Crystal record: HfV2Sb3 (Cmcm)

The starting structure is that of HfSb (Cmcm), with the Hf on one of its sites replaced by V.

VASP relaxed the atoms and the lattice in PBE, with PBE PAW potentials (V_pv, Sb, Hf_pv), a 520 eV cutoff, Gaussian smearing of 0.1 eV and 8×8×2 k-points along the computed cell's own vectors. The spins are collinear and spin–orbit coupling is left out, so no moment has an orbital part. An atom's moment is the part within a sphere round it, so the atoms' moments needn't add up to the cell's. In a test, a search of spin orders like the one below ended with antiparallel spins for three in four known antiferromagnets, and with parallel ones for seven in eight ferromagnets.

Computing times, on virtual CPUs of a shared Intel Xeon server
Method | k-points | Work | Runs | Total CPU time
PBE (VASP) | 8×8×2 | 1 cell of 12 atoms, relaxed | 8 | 12 h
A total includes any relaxation, mostly from another method's geometry, and further runs for band edges, spin states, other properties or references, whose cells and meshes can differ.

The PBE formation energy is against the pure elements, each relaxed by the same method, and has no fitted corrections. In a test on known compounds, such values lay typically 0.05 eV per atom from measured enthalpies, and over 0.18 in one case of ten. It doesn't show whether the crystal is stable against other compounds.

Property | Method and value
Net spin moment of the 12-atom cell | PBE gives 1.72 μB
Formation energy | PBE gives −0.147 eV/atom
Volume | PBE gives 20.15 Å³ per atom

In PBE the state given has parallel spins, and no gap or one of under 0.1 eV. Its spins started with sizes of 2.5 μB on V. The crystal was first relaxed from a start with parallel spins, and two other patterns of signs were then tried at that geometry. The first state is the one given. The nearest other had antiparallel spins that cancel, and lay within 1 meV per atom of V of it, above or below. So small a difference leaves the true order open. The relaxation kept the symmetry of the atoms and their starting spins. Any distortions of under 0.02 Å were then averaged out.

The crystal is orthorhombic (Cmcm). Its 12-atom cell in extended XYZ format, in Å:
12
Lattice="1.7545 -5.1431 0 1.7545 5.1431 0 0 0 13.3979" pbc="T T T"
V 1.754 -4.461 8.182
V 1.754 4.461 5.216
V 1.754 4.461 1.483
V 1.754 -4.461 11.915
Sb 1.754 -1.782 3.349
Sb 1.754 1.782 10.048
Sb 1.754 -1.414 7.269
Sb 1.754 1.414 6.129
Sb 1.754 1.414 0.57
Sb 1.754 -1.414 12.828
Hf 1.754 1.075 3.349
Hf 1.754 -1.075 10.048

Spin moments in μB, in the same order of atoms:
PBE: 0.49 0.49 0.49 0.49 −0.02 −0.02 −0.03 −0.03 −0.03 −0.03 −0.06 −0.06